Relaxed structures: MnPtTe2

A uniaxial stress strained MnPtTe2 along [100]. Positive strain is tensile. Indices refer to the conventional cell of the ordered crystal (Pmma). On the hexagonal axes of the simpler crystal in which Mn and Pt aren't told apart, [100] is of the type <0001>. The atoms and the rest of the lattice relaxed, so that the only stress is the imposed one.

MnPtTe2 (Pmma), -1% uniaxial strain along [100], spin-polarized, relaxed in PBEsol (VASP):
{"group": "Pmma", "cell": {"a": 5.461, "b": 4.14, "c": 7.252}, "sites": [["Mn", "2d", 0, 0.5, 0.5], ["Pt", "2a", 0, 0, 0], ["Te", "2e", 0.25, 0, 0.6599], ["Te", "2f", 0.25, 0.5, 0.1765]]}

MnPtTe2 (Pmma), +1% uniaxial strain along [100], spin-polarized, relaxed in PBEsol (VASP):
{"group": "Pmma", "cell": {"a": 5.571, "b": 4.121, "c": 7.221}, "sites": [["Mn", "2d", 0, 0.5, 0.5], ["Pt", "2a", 0, 0, 0], ["Te", "2e", 0.25, 0, 0.6607], ["Te", "2f", 0.25, 0.5, 0.1749]]}

MnPtTe2 (Pmma), +2% uniaxial strain along [100], spin-polarized, relaxed in PBEsol (VASP):
{"group": "Pmma", "cell": {"a": 5.626, "b": 4.111, "c": 7.201}, "sites": [["Mn", "2d", 0, 0.5, 0.5], ["Pt", "2a", 0, 0, 0], ["Te", "2e", 0.25, 0, 0.661], ["Te", "2f", 0.25, 0.5, 0.1741]]}

MnPtTe2 (Pmma), +2% uniaxial strain along [100], other dimensions held, spin-polarized, relaxed in PBEsol (VASP):
{"group": "Pmma", "cell": {"a": 5.626, "b": 4.13, "c": 7.238}, "sites": [["Mn", "2d", 0, 0.5, 0.5], ["Pt", "2a", 0, 0, 0], ["Te", "2e", 0.25, 0, 0.6617], ["Te", "2f", 0.25, 0.5, 0.1732]]}
